Relaxed structures: ZrSeTe

A second layer was laid on a sheet of ZrSeTe, in different stackings. The atoms and the in-plane lattice relaxed, and the threefold axis kept the layers from sliding.

A sheet of ZrSeTe, relaxed in PBE+D3(BJ) (VASP):
3
Lattice="0 3.83 0 -3.3168 -1.915 0 0 0 16.4263" pbc="T T F"
Se -1.106 1.915 6.515
Zr 0 0 8.018
Te -2.211 0 9.922

A sheet of ZrSeTe, two layers, parallel, Se over Se, relaxed in PBE+D3(BJ) (VASP):
6
Lattice="0 3.814 0 -3.303 -1.907 0 0 0 22.7663" pbc="T T F"
Se 0 0 6.49
Zr -2.202 0 8.007
Te -1.101 1.907 9.908
Se 0 0 12.851
Zr -2.202 0 14.367
Te -1.101 1.907 16.276

A sheet of ZrSeTe, two layers, parallel, Se over Zr, relaxed in PBE+D3(BJ) (VASP):
6
Lattice="0 3.8172 0 -3.3058 -1.9086 0 0 0 22.7663" pbc="T T F"
Se 0 0 6.393
Zr -2.204 0 7.906
Te -1.102 1.909 9.81
Se -2.204 0 12.954
Zr -1.102 1.909 14.463
Te 0 0 16.373

A sheet of ZrSeTe, two layers, turned 180°, Se over Se, relaxed in PBE+D3(BJ) (VASP):
6
Lattice="0 3.8193 0 -3.3076 -1.9096 0 0 0 22.7663" pbc="T T F"
Se 0 0 6.417
Zr -2.205 0 7.928
Te -1.103 1.91 9.83
Se 0 0 12.93
Zr -1.103 1.91 14.444
Te -2.205 0 16.35

A sheet of ZrSeTe, two layers, turned 180°, Se over Te, relaxed in PBE+D3(BJ) (VASP):
6
Lattice="0 3.8191 0 -3.3074 -1.9095 0 0 0 23.4663" pbc="T T F"
Se 0 0 6.528
Zr -2.205 0 8.042
Te -1.102 1.91 9.941
Se -1.102 1.91 13.523
Zr -2.205 0 15.027
Te 0 0 16.938
